Relaxed structures: Zr5TiSn2

Shear strain was applied to Zr5TiSn2 between [001] and [110]. The strain is the decrease of the right angle between them, in hundredths of a radian. Indices refer to the conventional cell of the ordered crystal (I4/mmm). On the cubic axes of the simpler crystal in which Zr and Ti aren't told apart, [001] is of the type <100> and [110] is of the type <100>. Only the atoms relaxed in the strained cells.

Zr5TiSn2 (I4/mmm), relaxed in PBEsol (our DFT code):
{"group": "I4/mmm", "cell": {"a": 6.086, "c": 8.987}, "sites": [["Sn", "4c", 0, 0.5, 0], ["Ti", "2b", 0, 0, 0.5], ["Zr", "2a", 0, 0, 0], ["Zr", "8f", 0.25, 0.25, 0.25]]}

Zr5TiSn2 (I4/mmm), relaxed in AM05 (VASP):
{"group": "I4/mmm", "cell": {"a": 6.072, "c": 9.034}, "sites": [["Sn", "4c", 0, 0.5, 0], ["Ti", "2b", 0, 0, 0.5], ["Zr", "2a", 0, 0, 0], ["Zr", "8f", 0.25, 0.25, 0.25]]}

Zr5TiSn2 (I4/mmm), relaxed in LAK (VASP):
{"group": "I4/mmm", "cell": {"a": 6.356, "c": 8.988}, "sites": [["Sn", "4c", 0, 0.5, 0], ["Ti", "2a", 0, 0, 0], ["Zr", "2b", 0, 0, 0.5], ["Zr", "8f", 0.25, 0.25, 0.25]]}

Zr5TiSn2 (I4/mmm), relaxed in TM (VASP):
{"group": "I4/mmm", "cell": {"a": 6.171, "c": 8.902}, "sites": [["Sn", "4c", 0, 0.5, 0], ["Ti", "2b", 0, 0, 0.5], ["Zr", "2a", 0, 0, 0], ["Zr", "8f", 0.25, 0.25, 0.25]]}

Zr5TiSn2 (I4/mmm), relaxed in HSE12s (our DFT code):
{"group": "I4/mmm", "cell": {"a": 6.255, "c": 8.817}, "sites": [["Sn", "4c", 0, 0.5, 0], ["Ti", "2a", 0, 0, 0], ["Zr", "2b", 0, 0, 0.5], ["Zr", "8f", 0.25, 0.25, 0.25]]}

Zr5TiSn2 (I4/mmm), relaxed in LDA (CP2K):
{"group": "I4/mmm", "cell": {"a": 6.01, "c": 8.969}, "sites": [["Sn", "4c", 0, 0.5, 0], ["Ti", "2b", 0, 0, 0.5], ["Zr", "2a", 0, 0, 0], ["Zr", "8f", 0.25, 0.25, 0.25]]}

Zr5TiSn2 (I4/mmm), +1.5% shear strain between [001] and [110], relaxed in r2SCAN (our DFT code):
{"group": "C2/m", "cell": {"a": 8.813, "b": 8.813, "c": 6.216, "beta": 134.28}, "sites": [["Sn", "4e", 0.25, 0.25, 0], ["Ti", "2b", 0, 0.5, 0], ["Zr", "2a", 0, 0, 0], ["Zr", "2c", 0, 0, 0.5], ["Zr", "2d", 0, 0.5, 0.5], ["Zr", "4f", 0.25, 0.25, 0.5]]}

Zr5TiSn2 (I4/mmm), +1.5% shear strain between [001] and [110], relaxed in PBEsol (our DFT code):
{"group": "C2/m", "cell": {"a": 8.607, "b": 8.607, "c": 6.175, "beta": 133.31}, "sites": [["Sn", "4e", 0.25, 0.25, 0], ["Ti", "2b", 0, 0.5, 0], ["Zr", "2a", 0, 0, 0], ["Zr", "2c", 0, 0, 0.5], ["Zr", "2d", 0, 0.5, 0.5], ["Zr", "4f", 0.25, 0.25, 0.5]]}

Zr5TiSn2 (I4/mmm), +1.5% shear strain between [001] and [110], relaxed in AM05 (VASP):
{"group": "C2/m", "cell": {"a": 8.588, "b": 8.588, "c": 6.185, "beta": 133.1}, "sites": [["Sn", "4e", 0.25, 0.25, 0], ["Ti", "2b", 0, 0.5, 0], ["Zr", "2a", 0, 0, 0], ["Zr", "2c", 0, 0, 0.5], ["Zr", "2d", 0, 0.5, 0.5], ["Zr", "4f", 0.25, 0.25, 0.5]]}

Zr5TiSn2 (I4/mmm), +1.5% shear strain between [001] and [110], relaxed in LAK (VASP):
{"group": "C2/m", "cell": {"a": 8.988, "b": 8.989, "c": 6.308, "beta": 134.57}, "sites": [["Sn", "4e", 0.25, 0.25, 0], ["Ti", "2c", 0, 0, 0.5], ["Zr", "2a", 0, 0, 0], ["Zr", "2b", 0, 0.5, 0], ["Zr", "2d", 0, 0.5, 0.5], ["Zr", "4f", 0.25, 0.25, 0.5]]}

Zr5TiSn2 (I4/mmm), +1.5% shear strain between [001] and [110], relaxed in TM (VASP):
{"group": "C2/m", "cell": {"a": 8.713, "b": 8.713, "c": 6.192, "beta": 133.85}, "sites": [["Sn", "4e", 0.25, 0.25, 0], ["Ti", "2b", 0, 0.5, 0], ["Zr", "2a", 0, 0, 0], ["Zr", "2c", 0, 0, 0.5], ["Zr", "2d", 0, 0.5, 0.5], ["Zr", "4f", 0.25, 0.25, 0.5]]}

Zr5TiSn2 (I4/mmm), +1.5% shear strain between [001] and [110], relaxed in HSE06 (our DFT code):
{"group": "C2/m", "cell": {"a": 8.827, "b": 8.826, "c": 6.195, "beta": 134.56}, "sites": [["Sn", "4e", 0.25, 0.25, 0], ["Ti", "2b", 0, 0.5, 0], ["Zr", "2a", 0, 0, 0], ["Zr", "2c", 0, 0, 0.5], ["Zr", "2d", 0, 0.5, 0.5], ["Zr", "4f", 0.25, 0.25, 0.5]]}

Zr5TiSn2 (I4/mmm), +1.5% shear strain between [001] and [110], relaxed in LDA (CP2K):
{"group": "C2/m", "cell": {"a": 8.499, "b": 8.499, "c": 6.132, "beta": 133.0}, "sites": [["Sn", "4e", 0.25, 0.25, 0], ["Ti", "2b", 0, 0.5, 0], ["Zr", "2a", 0, 0, 0], ["Zr", "2c", 0, 0, 0.5], ["Zr", "2d", 0, 0.5, 0.5], ["Zr", "4f", 0.25, 0.25, 0.5]]}

Zr5TiSn2 (I4/mmm), +3% shear strain between [001] and [110], relaxed in r2SCAN (our DFT code):
{"group": "C2/m", "cell": {"a": 8.814, "b": 8.813, "c": 6.169, "beta": 133.84}, "sites": [["Sn", "4e", 0.25, 0.25, 0], ["Ti", "2b", 0, 0.5, 0], ["Zr", "2a", 0, 0, 0], ["Zr", "2c", 0, 0, 0.5], ["Zr", "2d", 0, 0.5, 0.5], ["Zr", "4f", 0.25, 0.25, 0.5]]}

Zr5TiSn2 (I4/mmm), +3% shear strain between [001] and [110], relaxed in PBEsol (our DFT code):
{"group": "C2/m", "cell": {"a": 8.608, "b": 8.607, "c": 6.128, "beta": 132.87}, "sites": [["Sn", "4e", 0.25, 0.25, 0], ["Ti", "2b", 0, 0.5, 0], ["Zr", "2a", 0, 0, 0], ["Zr", "2c", 0, 0, 0.5], ["Zr", "2d", 0, 0.5, 0.5], ["Zr", "4f", 0.25, 0.25, 0.5]]}

Zr5TiSn2 (I4/mmm), +3% shear strain between [001] and [110], relaxed in AM05 (VASP):
{"group": "C2/m", "cell": {"a": 8.589, "b": 8.588, "c": 6.138, "beta": 132.65}, "sites": [["Sn", "4e", 0.25, 0.25, 0], ["Ti", "2b", 0, 0.5, 0], ["Zr", "2a", 0, 0, 0], ["Zr", "2c", 0, 0, 0.5], ["Zr", "2d", 0, 0.5, 0.5], ["Zr", "4f", 0.25, 0.25, 0.5]]}

Zr5TiSn2 (I4/mmm), +3% shear strain between [001] and [110], relaxed in LAK (VASP):
{"group": "C2/m", "cell": {"a": 8.989, "b": 8.989, "c": 6.26, "beta": 134.14}, "sites": [["Sn", "4e", 0.25, 0.25, 0], ["Ti", "2d", 0, 0.5, 0.5], ["Zr", "2a", 0, 0, 0], ["Zr", "2b", 0, 0.5, 0], ["Zr", "2c", 0, 0, 0.5], ["Zr", "4f", 0.25, 0.25, 0.5]]}

Zr5TiSn2 (I4/mmm), +3% shear strain between [001] and [110], relaxed in TM (VASP):
{"group": "C2/m", "cell": {"a": 8.714, "b": 8.713, "c": 6.146, "beta": 133.41}, "sites": [["Sn", "4e", 0.25, 0.25, 0], ["Ti", "2b", 0, 0.5, 0], ["Zr", "2a", 0, 0, 0], ["Zr", "2c", 0, 0, 0.5], ["Zr", "2d", 0, 0.5, 0.5], ["Zr", "4f", 0.25, 0.25, 0.5]]}

Zr5TiSn2 (I4/mmm), +3% shear strain between [001] and [110], relaxed in HSE06 (our DFT code):
{"group": "C2/m", "cell": {"a": 8.827, "b": 8.826, "c": 6.148, "beta": 134.13}, "sites": [["Sn", "4e", 0.25, 0.25, 0], ["Ti", "2b", 0, 0.5, 0], ["Zr", "2a", 0, 0, 0], ["Zr", "2c", 0, 0, 0.5], ["Zr", "2d", 0, 0.5, 0.5], ["Zr", "4f", 0.25, 0.25, 0.5]]}

Zr5TiSn2 (I4/mmm), +3% shear strain between [001] and [110], relaxed in LDA (CP2K):
{"group": "C2/m", "cell": {"a": 8.5, "b": 8.499, "c": 6.086, "beta": 132.55}, "sites": [["Sn", "4e", 0.25, 0.25, 0], ["Ti", "2b", 0, 0.5, 0], ["Zr", "2a", 0, 0, 0], ["Zr", "2c", 0, 0, 0.5], ["Zr", "2d", 0, 0.5, 0.5], ["Zr", "4f", 0.25, 0.25, 0.5]]}

Zr5TiSn2 (I4/mmm), +4.5% shear strain between [001] and [110], relaxed in r2SCAN (our DFT code):
{"group": "C2/m", "cell": {"a": 8.815, "b": 8.813, "c": 6.122, "beta": 133.41}, "sites": [["Sn", "4e", 0.25, 0.25, 0], ["Ti", "2b", 0, 0.5, 0], ["Zr", "2a", 0, 0, 0], ["Zr", "2c", 0, 0, 0.5], ["Zr", "2d", 0, 0.5, 0.5], ["Zr", "4f", 0.25, 0.25, 0.5]]}

Zr5TiSn2 (I4/mmm), +4.5% shear strain between [001] and [110], relaxed in PBEsol (our DFT code):
{"group": "C2/m", "cell": {"a": 8.609, "b": 8.607, "c": 6.082, "beta": 132.42}, "sites": [["Sn", "4e", 0.25, 0.25, 0], ["Ti", "2b", 0, 0.5, 0], ["Zr", "2a", 0, 0, 0], ["Zr", "2c", 0, 0, 0.5], ["Zr", "2d", 0, 0.5, 0.5], ["Zr", "4f", 0.25, 0.25, 0.5]]}

Zr5TiSn2 (I4/mmm), +4.5% shear strain between [001] and [110], relaxed in AM05 (VASP):
{"group": "C2/m", "cell": {"a": 8.59, "b": 8.588, "c": 6.092, "beta": 132.2}, "sites": [["Sn", "4e", 0.25, 0.25, 0], ["Ti", "2b", 0, 0.5, 0], ["Zr", "2a", 0, 0, 0], ["Zr", "2c", 0, 0, 0.5], ["Zr", "2d", 0, 0.5, 0.5], ["Zr", "4f", 0.25, 0.25, 0.5]]}

Zr5TiSn2 (I4/mmm), +4.5% shear strain between [001] and [110], relaxed in LAK (VASP):
{"group": "C2/m", "cell": {"a": 8.99, "b": 8.989, "c": 6.213, "beta": 133.71}, "sites": [["Sn", "4e", 0.25, 0.25, 0], ["Ti", "2d", 0, 0.5, 0.5], ["Zr", "2a", 0, 0, 0], ["Zr", "2b", 0, 0.5, 0], ["Zr", "2c", 0, 0, 0.5], ["Zr", "4f", 0.25, 0.25, 0.5]]}

Zr5TiSn2 (I4/mmm), +4.5% shear strain between [001] and [110], relaxed in TM (VASP):
{"group": "C2/m", "cell": {"a": 8.715, "b": 8.713, "c": 6.099, "beta": 132.96}, "sites": [["Sn", "4e", 0.25, 0.25, 0], ["Ti", "2b", 0, 0.5, 0], ["Zr", "2a", 0, 0, 0], ["Zr", "2c", 0, 0, 0.5], ["Zr", "2d", 0, 0.5, 0.5], ["Zr", "4f", 0.25, 0.25, 0.5]]}

Zr5TiSn2 (I4/mmm), +4.5% shear strain between [001] and [110], relaxed in HSE06 (our DFT code):
{"group": "C2/m", "cell": {"a": 8.829, "b": 8.826, "c": 6.102, "beta": 133.7}, "sites": [["Sn", "4e", 0.25, 0.25, 0], ["Ti", "2b", 0, 0.5, 0], ["Zr", "2a", 0, 0, 0], ["Zr", "2c", 0, 0, 0.5], ["Zr", "2d", 0, 0.5, 0.5], ["Zr", "4f", 0.25, 0.25, 0.5]]}

Zr5TiSn2 (I4/mmm), +4.5% shear strain between [001] and [110], relaxed in HSE12s (our DFT code):
{"group": "C2/m", "cell": {"a": 8.82, "b": 8.846, "c": 6.105, "beta": 133.61}, "sites": [["Sn", "4e", 0.25, 0.25, 0], ["Ti", "2c", 0, 0, 0.5], ["Zr", "2a", 0, 0, 0], ["Zr", "2b", 0, 0.5, 0], ["Zr", "2d", 0, 0.5, 0.5], ["Zr", "4f", 0.25, 0.25, 0.5]]}

Zr5TiSn2 (I4/mmm), +4.5% shear strain between [001] and [110], relaxed in LDA (CP2K):
{"group": "C2/m", "cell": {"a": 8.501, "b": 8.499, "c": 6.04, "beta": 132.1}, "sites": [["Sn", "4e", 0.25, 0.25, 0], ["Ti", "2b", 0, 0.5, 0], ["Zr", "2a", 0, 0, 0], ["Zr", "2c", 0, 0, 0.5], ["Zr", "2d", 0, 0.5, 0.5], ["Zr", "4f", 0.25, 0.25, 0.5]]}
